Crystal record: Pt2Te2Se3S5 (P1)

Pt2Te2Se3S5 was built from PtTeSe4 (P-1) by replacing 62.5% of the Se by S in an ordered pattern.

We optimised the atoms and lattice with plane-wave r2SCAN+rVV10 in our DFT code. We then ran the hybrid HSE06 (our DFT code) and the hybrid B1WC (VASP) on the result. For comparison we relaxed it with rVV10 (our DFT code).

Computing times, on virtual CPUs of a shared AMD EPYC server
Method | k-points | One run
r2SCAN+rVV10 (our DFT code) | 4×4×4 | 96 s on 2 CPUs
r2SCAN+rVV10 (VASP) | 4×4×4 | not given
rVV10 (our DFT code) | 4×4×4 | 2.1 min on 1 CPU
r2SCAN (our DFT code) | 4×4×4 | 88 s on 1 CPU
B1WC (VASP) | 3×2×2 | not given
HSE06 (our DFT code) | 3×2×2 | 1.7 min on 1 CPU
One run is the wall time to compute the 12-atom cell from scratch, at fixed geometry with those k-points, plus any analysis of its bands, orbitals and charges, which differs between methods.

The B1WC k-mesh misses a band edge, which was reached by a step of 0.41 eV along the r2SCAN+rVV10 bands. Spin-orbit coupling is left out of the properties listed below, though the crystal holds Pt and Te. The formation energy's elemental references include the S8 molecule. B1WC is a global hybrid on the Wu-Cohen GGA, made for ferroelectric oxides.

The crystal is triclinic (P1). Its primitive cell in extended XYZ format, in Å:
12
Lattice="1.9456 5.8495 -0.106 7.409 -0.1841 -0.0179 -3.6953 1.229 -6.3079" pbc="T T T"
S 3.771 2.155 -4.179
S 0.022 2.219 -4.178
S 5.623 4.709 -2.288
S 3.776 5.525 -5.796
S 1.879 1.374 -0.592
Se 1.904 4.625 -2.309
Se 0.062 5.401 -5.806
Se 5.602 1.508 -0.583
Te 5.553 0.465 -3.18
Te 1.864 0.54 -3.169
Pt 3.715 1.047 -6.307
Pt 0.007 1.142 -6.316

Property | r2SCAN+rVV10 | HSE06 | rVV10 | B1WC
Band gap (eV) | 0.26 | 0.64 | 0.15 | 0.88
Formation energy (eV/atom) | −0.180 | n/a | −0.165 | n/a
Volume per atom (Å³) | 22.93 | n/a | 23.78 | n/a
Bulk modulus (GPa) | 36 | n/a | 38 | n/a
Shear modulus (GPa) | 18 | n/a | 16 | n/a

At 0 K, rVV10 finds no imaginary vibration at the zone centre.